Relaxed structures: CdZnTe2

Hydrostatic pressure was applied to CdZnTe2. The atoms and the lattice relaxed at each pressure.

CdZnTe2 (P3m1), at 1.5 GPa, relaxed in PBEsol (VASP):
{"group": "P3m1", "cell": {"a": 4.372, "c": 7.262}, "sites": [["Cd", "1b", "1/3", "2/3", 0.5069], ["Te", "1a", 0, 0, 0.3569], ["Te", "1b", "1/3", "2/3", 0.8883], ["Zn", "1a", 0, 0, 0.9978]]}

CdZnTe2 (P3m1), at 3 GPa, relaxed in PBEsol (VASP):
{"group": "P3m1", "cell": {"a": 4.328, "c": 7.208}, "sites": [["Cd", "1b", "1/3", "2/3", 0.508], ["Te", "1a", 0, 0, 0.3561], ["Te", "1b", "1/3", "2/3", 0.8885], ["Zn", "1a", 0, 0, 0.9974]]}
